Relaxed structures: WPt9In2

The amount of Zn in WPt9In2 was varied, by putting it in place of one Pt atom (site 1 of 4) in cells of 48, 24 and 12 atoms. In each cell the atoms and the lattice relaxed.

WPt9In2 (P4/mmm), relaxed in r2SCAN+SOC:
{"group": "P4/mmm", "cell": {"a": 3.985, "c": 11.996}, "sites": [["In", "2g", 0, 0, 0.335], ["Pt", "1c", 0.5, 0.5, 0], ["Pt", "2e", 0, 0.5, 0.5], ["Pt", "2h", 0.5, 0.5, 0.3284], ["Pt", "4i", 0, 0.5, 0.1562], ["W", "1a", 0, 0, 0]]}

Zn substituting for Pt (site 1 of 4) in WPt9In2 (P4/mmm), 2.78% Zn, relaxed in r2SCAN:
{"group": "I4/mmm", "cell": {"a": 7.988, "c": 23.904}, "sites": [["In", "16m", 0.2487, 0.2487, 0.3325], ["Pt", "2a", 0, 0, 0], ["Pt", "4c", 0, 0.5, 0], ["Pt", "4e", 0, 0, 0.1645], ["Pt", "4e", 0, 0, 0.3376], ["Pt", "8g", 0, 0.5, 0.1646], ["Pt", "16n", 0, 0.2469, 0.4248], ["Pt", "16n", 0, 0.2494, 0.2499], ["Pt", "16n", 0, 0.2514, 0.0792], ["W", "8h", 0.2442, 0.2442, 0], ["Zn", "2b", 0, 0, 0.5]]}

Zn substituting for Pt (site 1 of 4) in WPt9In2 (P4/mmm), 2.78% Zn, relaxed in PBEsol:
{"group": "I4/mmm", "cell": {"a": 7.946, "c": 23.783}, "sites": [["In", "16m", 0.2487, 0.2487, 0.1674], ["Pt", "2b", 0, 0, 0.5], ["Pt", "4c", 0, 0.5, 0], ["Pt", "4e", 0, 0, 0.1628], ["Pt", "4e", 0, 0, 0.3355], ["Pt", "8g", 0, 0.5, 0.1646], ["Pt", "16n", 0, 0.2471, 0.0757], ["Pt", "16n", 0, 0.2494, 0.2502], ["Pt", "16n", 0, 0.2513, 0.4207], ["W", "8h", 0.2448, 0.2448, 0.5], ["Zn", "2a", 0, 0, 0]]}

Zn substituting for Pt (site 1 of 4) in WPt9In2 (P4/mmm), 5.56% Zn, relaxed in r2SCAN:
{"group": "I4/mmm", "cell": {"a": 5.661, "c": 23.774}, "sites": [["In", "8g", 0, 0.5, 0.1674], ["Pt", "2a", 0, 0, 0], ["Pt", "4e", 0, 0, 0.1645], ["Pt", "4e", 0, 0, 0.3369], ["Pt", "8f", 0.25, 0.25, 0.25], ["Pt", "16m", 0.2484, 0.2484, 0.4234], ["W", "4c", 0, 0.5, 0], ["Zn", "2b", 0, 0, 0.5]]}

Zn substituting for Pt (site 1 of 4) in WPt9In2 (P4/mmm), 5.56% Zn, relaxed in PBEsol:
{"group": "I4/mmm", "cell": {"a": 5.629, "c": 23.674}, "sites": [["In", "8g", 0, 0.5, 0.1673], ["Pt", "2a", 0, 0, 0], ["Pt", "4e", 0, 0, 0.1646], ["Pt", "4e", 0, 0, 0.3366], ["Pt", "8f", 0.25, 0.25, 0.25], ["Pt", "16m", 0.2485, 0.2485, 0.423], ["W", "4c", 0, 0.5, 0], ["Zn", "2b", 0, 0, 0.5]]}

Zn substituting for Pt (site 1 of 4) in WPt9In2 (P4/mmm), 11.1% Zn, relaxed in r2SCAN:
{"group": "P4/mmm", "cell": {"a": 4.039, "c": 11.667}, "sites": [["In", "2g", 0, 0, 0.3336], ["Pt", "2e", 0, 0.5, 0.5], ["Pt", "2h", 0.5, 0.5, 0.3273], ["Pt", "4i", 0, 0.5, 0.1507], ["W", "1a", 0, 0, 0], ["Zn", "1c", 0.5, 0.5, 0]]}

Zn substituting for Pt (site 1 of 4) in WPt9In2 (P4/mmm), 11.1% Zn, relaxed in PBEsol:
{"group": "P4/mmm", "cell": {"a": 4.006, "c": 11.662}, "sites": [["In", "2g", 0, 0, 0.3335], ["Pt", "2e", 0, 0.5, 0.5], ["Pt", "2h", 0.5, 0.5, 0.3277], ["Pt", "4i", 0, 0.5, 0.1518], ["W", "1a", 0, 0, 0], ["Zn", "1c", 0.5, 0.5, 0]]}

Zn substituting for Pt (site 1 of 4) in WPt9In2 (P4/mmm), 11.1% Zn, relaxed in r2SCAN+SOC:
{"group": "P4/mmm", "cell": {"a": 4.04, "c": 11.647}, "sites": [["In", "2g", 0, 0, 0.3334], ["Pt", "2e", 0, 0.5, 0.5], ["Pt", "2h", 0.5, 0.5, 0.3272], ["Pt", "4i", 0, 0.5, 0.1509], ["W", "1a", 0, 0, 0], ["Zn", "1c", 0.5, 0.5, 0]]}
